Relaxed structures: Zr6Co4GeSi5

The amount of V in Zr6Co4GeSi5 was varied, by putting it in place of one Zr atom (site 5 of 6) in cells of 32 and 16 atoms. In each cell the atoms and the lattice relaxed.

V substituting for Zr (site 5 of 6) in Zr6Co4GeSi5 (Cm), 8.33% V, relaxed in PBEsol:
32
Lattice="4.961 -1.9107 0.0063 -4.9617 -5.7339 -0.0059 -0.0168 -3.8216 -12.7203" pbc="T T T"
Ge 1.028 -9.556 -12.213
Ge 1.06 -5.732 -12.2
Co -2.725 -9.548 -11.692
Co 2.211 -7.653 -11.645
Zr -0.808 -7.654 -11.258
Zr 4.146 -5.722 -11.254
Si -1.65 -9.555 -9.511
Zr -3.621 -7.645 -9.541
Si -1.65 -5.733 -9.514
Zr 1.339 -5.731 -9.51
Zr -0.768 -7.631 -7.804
Zr -0.763 -3.835 -7.805
Co 2.17 -3.827 -7.352
Co -2.771 -5.727 -7.335
Si -3.857 -7.643 -6.877
Si 1.078 -5.734 -6.86
Si 3.858 -3.821 -5.815
Si -1.135 -5.737 -5.685
Co -2.193 -7.659 -5.335
Co 2.765 -5.722 -5.342
Zr 0.747 -7.627 -4.852
Zr 0.732 -3.841 -4.833
Si 1.786 -5.774 -3.192
V -1.403 -5.747 -3.196
Zr 3.624 -3.797 -3.187
Si 1.733 -1.871 -3.194
Zr 0.722 -3.84 -1.55
Zr -4.222 -5.718 -1.536
Co -2.184 -3.81 -1.075
Co 2.782 -1.924 -1.085
Si -1.168 -5.736 -0.707
Si -1.143 -1.91 -0.564

V substituting for Zr (site 5 of 6) in Zr6Co4GeSi5 (Cm), 16.7% V, relaxed in PBEsol:
16
Lattice="0 3.8238 0 -4.9333 -1.9119 -0.0052 0.0144 0 12.5866" pbc="T T T"
Ge -3.886 0 0.48
Co -2.709 1.912 0.997
Zr -0.798 0 1.424
Zr -3.592 0 3.161
Si -1.626 1.912 3.171
Zr -0.755 0 4.885
Co -2.757 1.912 5.347
Si -3.84 0 5.816
Si -1.101 1.912 6.967
Co -2.16 0 7.318
Zr -4.194 1.912 7.832
Si -3.065 0 9.422
V -1.389 1.912 9.425
Zr -4.2 1.912 11.017
Co -2.147 0 11.508
Si -1.133 1.912 11.881
